Relaxed structures: Hg3Zn2Te5

Films of Hg3Zn2Te5 with (100) faces were cut to different thicknesses. Each has the bulk's composition, and bare surfaces. Indices refer to the conventional cell of the ordered crystal (I-4m2). On the cubic axes of the simpler crystal in which Zn and Hg aren't told apart, (100) is of the type {110}. The in-plane lattice was held at the bulk's, and all atoms relaxed.

The (100) surface of Hg3Zn2Te5 (I-4m2), 4.5 Å film, relaxed in HSE06:
20
Lattice="4.5118 0 0 0 32.0595 0 0 0 15.2317" pbc="T T F"
Te 0.001 23.811 6.198
Te 4.509 4.417 6.253
Te 4.509 11.162 6.273
Te 0 17.532 6.275
Te 0 30.123 6.276
Zn 2.253 3.401 7.208
Zn 2.256 29.11 7.233
Hg 2.253 9.909 7.303
Hg 2.256 16.267 7.286
Hg 2.257 22.58 7.256
Hg 4.51 0.237 7.946
Hg 0.001 25.938 7.928
Hg 4.509 6.55 7.975
Zn 4.51 13.08 7.999
Zn 0.001 19.431 8.023
Te 2.254 1.503 8.957
Te 2.253 7.782 9.034
Te 2.254 14.093 8.956
Te 2.257 20.446 8.979
Te 2.257 27.192 8.959

The (100) surface of Hg3Zn2Te5 (I-4m2), 4.5 Å film, relaxed in PBEsol:
20
Lattice="4.4694 0 0 0 31.7646 0 0 0 15.2317" pbc="T T F"
Te 0.002 23.591 6.2
Te 4.466 4.357 6.251
Te 4.467 11.075 6.269
Te 0 17.376 6.27
Te 0 29.838 6.273
Zn 2.232 3.368 7.219
Zn 2.235 28.849 7.241
Hg 2.232 9.826 7.312
Hg 2.235 16.118 7.296
Hg 2.236 22.365 7.27
Hg 4.467 0.236 7.935
Hg 0.001 25.709 7.92
Hg 4.466 6.483 7.962
Zn 4.467 12.967 7.991
Zn 0.001 19.25 8.013
Te 2.233 1.494 8.962
Te 2.231 7.709 9.032
Te 2.233 13.956 8.959
Te 2.236 20.239 8.981
Te 2.236 26.957 8.963

The (100) surface of Hg3Zn2Te5 (I-4m2), 4.5 Å film, relaxed in r2SCAN:
20
Lattice="4.5049 0 0 0 32.0961 0 0 0 15.2317" pbc="T T F"
Te 0 23.839 6.179
Te 4.503 4.41 6.254
Te 4.503 11.182 6.266
Te 0 17.569 6.28
Te 0 30.135 6.287
Zn 2.251 3.413 7.213
Hg 2.251 9.922 7.32
Hg 2.252 16.289 7.303
Hg 2.252 22.605 7.262
Zn 2.252 29.142 7.251
Hg 4.503 0.241 7.929
Hg 0 25.97 7.912
Hg 4.503 6.557 7.97
Zn 4.503 13.094 7.981
Zn 0 19.461 8.018
Te 2.251 14.086 8.945
Te 2.251 1.521 8.952
Te 2.253 20.458 8.978
Te 2.253 27.23 8.966
Te 2.251 7.791 9.053

The (100) surface of Hg3Zn2Te5 (I-4m2), 6.7 Å film, relaxed in HSE06:
30
Lattice="4.5118 0 0 0 32.0595 0 0 0 17.4634" pbc="T T F"
Te 4.511 24.123 6.233
Te 4.511 4.534 6.264
Te 4.511 30.333 6.263
Te 4.511 11.357 6.375
Te 4.511 17.786 6.375
Zn 2.255 3.356 6.944
Hg 2.255 22.695 6.932
Zn 2.255 29.157 6.948
Hg 2.255 9.894 6.995
Hg 2.255 16.325 6.997
Te 2.255 1.445 8.732
Hg 4.511 5.921 8.732
Te 2.255 7.715 8.732
Zn 4.511 12.599 8.732
Te 2.255 14.139 8.732
Zn 4.511 19.027 8.732
Te 2.255 20.568 8.732
Hg 4.511 25.443 8.732
Te 2.255 27.244 8.732
Hg 4.511 31.714 8.732
Zn 2.255 3.356 10.519
Hg 2.255 9.894 10.469
Hg 2.255 16.325 10.466
Hg 2.255 22.695 10.532
Zn 2.255 29.157 10.516
Te 4.511 11.357 11.088
Te 4.511 17.786 11.088
Te 4.511 4.534 11.2
Te 4.511 24.123 11.23
Te 4.511 30.333 11.2

The (100) surface of Hg3Zn2Te5 (I-4m2), 6.7 Å film, relaxed in PBEsol:
30
Lattice="4.4694 0 0 0 31.7646 0 0 0 17.4634" pbc="T T F"
Te 4.468 23.924 6.243
Te 4.468 4.471 6.269
Te 4.468 30.058 6.269
Te 4.469 11.264 6.397
Te 4.468 17.646 6.397
Zn 2.233 3.323 6.986
Hg 2.234 9.803 7.049
Hg 2.234 22.504 6.978
Zn 2.234 28.912 6.989
Hg 2.233 16.188 7.053
Te 2.234 1.413 8.732
Hg 4.468 5.82 8.732
Te 2.234 7.603 8.732
Zn 4.468 12.469 8.732
Te 2.234 13.978 8.732
Zn 4.468 18.852 8.732
Te 2.234 20.361 8.732
Hg 4.468 25.211 8.732
Te 2.234 27 8.732
Hg 4.468 31.4 8.732
Hg 2.233 9.803 10.414
Hg 2.234 16.188 10.41
Zn 2.234 3.323 10.478
Hg 2.233 22.504 10.485
Zn 2.234 28.912 10.474
Te 4.468 11.264 11.067
Te 4.468 17.646 11.066
Te 4.468 4.471 11.194
Te 4.468 23.924 11.22
Te 4.468 30.058 11.195

The (100) surface of Hg3Zn2Te5 (I-4m2), 6.7 Å film, relaxed in r2SCAN:
30
Lattice="4.5049 0 0 0 32.0961 0 0 0 17.4634" pbc="T T F"
Te 4.504 24.171 6.222
Te 4.504 4.504 6.251
Te 4.504 30.359 6.253
Te 4.504 11.382 6.388
Te 4.504 17.829 6.387
Zn 2.251 3.355 6.965
Hg 2.251 9.909 7.033
Hg 2.251 16.358 7.034
Hg 2.251 22.739 6.958
Zn 2.251 29.21 6.97
Te 2.251 1.446 8.732
Hg 4.504 5.873 8.732
Te 2.251 7.692 8.732
Zn 4.504 12.61 8.732
Te 2.251 14.136 8.732
Zn 4.504 19.056 8.732
Te 2.251 20.585 8.732
Hg 4.504 25.466 8.732
Te 2.251 27.298 8.732
Hg 4.504 31.725 8.732
Hg 2.251 9.909 10.43
Hg 2.251 16.358 10.43
Zn 2.251 3.355 10.499
Hg 2.251 22.739 10.506
Zn 2.251 29.21 10.493
Te 4.504 11.382 11.075
Te 4.504 17.829 11.077
Te 4.504 4.504 11.212
Te 4.504 24.171 11.242
Te 4.504 30.359 11.211

The (100) surface of Hg3Zn2Te5 (I-4m2), 8.9 Å film, relaxed in HSE06:
40
Lattice="4.5118 0 0 0 32.0595 0 0 0 19.6951" pbc="T T F"
Te 4.51 4.443 6.239
Te 4.51 11.328 6.201
Te 4.511 17.786 6.209
Te 4.511 24.091 6.179
Te 4.51 30.298 6.354
Hg 2.254 9.957 7.022
Hg 2.255 16.388 6.976
Hg 2.255 22.717 7.04
Zn 2.254 3.381 7.112
Zn 2.254 29.2 7.182
Hg 4.51 6.174 8.423
Zn 4.51 12.732 8.419
Zn 4.511 19.128 8.468
Hg 4.511 25.615 8.497
Hg 4.51 31.904 8.64
Te 2.254 14.201 8.662
Te 2.254 7.849 8.798
Te 2.255 20.587 8.782
Te 2.254 1.551 8.968
Te 2.255 27.294 8.963
Te 4.51 11.264 10.732
Te 4.511 17.581 10.727
Te 4.51 4.558 10.913
Te 4.511 23.879 10.897
Te 4.51 30.231 11.033
Hg 2.255 15.874 11.056
Zn 2.254 3.098 11.227
Hg 2.254 9.585 11.198
Hg 2.255 22.204 11.272
Zn 2.254 28.762 11.276
Zn 4.51 13.17 12.513
Zn 4.511 19.411 12.583
Hg 4.51 0.358 12.719
Hg 4.51 6.688 12.655
Hg 4.51 25.987 12.674
Te 2.254 14.269 13.341
Te 2.254 1.756 13.486
Te 2.254 8.061 13.516
Te 2.255 20.472 13.456
Te 2.255 27.358 13.494

The (100) surface of Hg3Zn2Te5 (I-4m2), 8.9 Å film, relaxed in PBEsol:
40
Lattice="4.4694 0 0 0 31.7646 0 0 0 19.6951" pbc="T T F"
Te 4.468 11.246 6.236
Te 4.469 17.635 6.247
Te 4.469 23.878 6.202
Te 4.467 4.4 6.259
Te 4.468 30.023 6.374
Hg 2.234 16.242 7.042
Hg 2.233 9.88 7.084
Hg 2.234 22.518 7.088
Zn 2.233 3.369 7.152
Zn 2.234 28.955 7.227
Zn 4.468 12.603 8.448
Hg 4.467 6.087 8.463
Zn 4.469 18.937 8.495
Hg 4.469 25.373 8.526
Te 2.233 14.047 8.689
Hg 4.467 31.604 8.662
Te 2.233 7.765 8.825
Te 2.234 20.374 8.796
Te 2.233 1.544 8.979
Te 2.234 27.05 8.975
Te 4.467 11.168 10.72
Te 4.469 17.426 10.716
Te 4.467 4.492 10.899
Te 4.468 23.647 10.87
Hg 2.234 15.722 11.033
Te 4.468 29.929 11.006
Zn 2.233 3.055 11.201
Hg 2.232 9.491 11.17
Hg 2.234 21.969 11.233
Zn 2.233 28.485 11.247
Zn 4.468 13.073 12.468
Zn 4.469 19.251 12.543
Hg 4.467 6.635 12.607
Hg 4.468 25.762 12.611
Hg 4.467 0.36 12.653
Te 2.233 14.14 13.321
Te 2.233 1.752 13.448
Te 2.234 20.282 13.437
Te 2.232 7.996 13.493
Te 2.233 27.128 13.459

The (100) surface of Hg3Zn2Te5 (I-4m2), 8.9 Å film, relaxed in r2SCAN:
40
Lattice="4.5049 0 0 0 32.0961 0 0 0 19.6951" pbc="T T F"
Te 4.503 4.412 6.235
Te 4.504 11.356 6.217
Te 4.504 17.827 6.219
Te 4.504 24.119 6.161
Te 4.504 30.315 6.355
Hg 2.252 16.423 7.012
Zn 2.25 3.385 7.135
Hg 2.251 9.981 7.074
Hg 2.252 22.75 7.071
Zn 2.251 29.246 7.207
Hg 4.503 6.165 8.408
Zn 4.504 12.749 8.422
Zn 4.504 19.15 8.472
Hg 4.504 25.654 8.472
Hg 4.503 31.932 8.641
Te 2.251 14.203 8.663
Te 2.25 7.846 8.822
Te 2.252 20.594 8.788
Te 2.25 1.561 8.98
Te 2.252 27.341 8.972
Te 4.503 11.293 10.723
Te 4.504 17.609 10.715
Te 4.503 4.546 10.907
Te 4.504 23.894 10.873
Te 4.503 30.251 11.032
Hg 2.251 15.884 11.054
Zn 2.25 3.102 11.224
Hg 2.25 9.606 11.223
Hg 2.252 22.213 11.287
Zn 2.251 28.797 11.273
Zn 4.503 13.198 12.488
Hg 4.503 6.702 12.625
Zn 4.504 19.433 12.56
Hg 4.503 26.029 12.621
Hg 4.503 0.375 12.683
Te 2.251 14.266 13.34
Te 2.25 1.779 13.476
Te 2.25 8.071 13.534
Te 2.252 20.46 13.46
Te 2.251 27.404 13.478
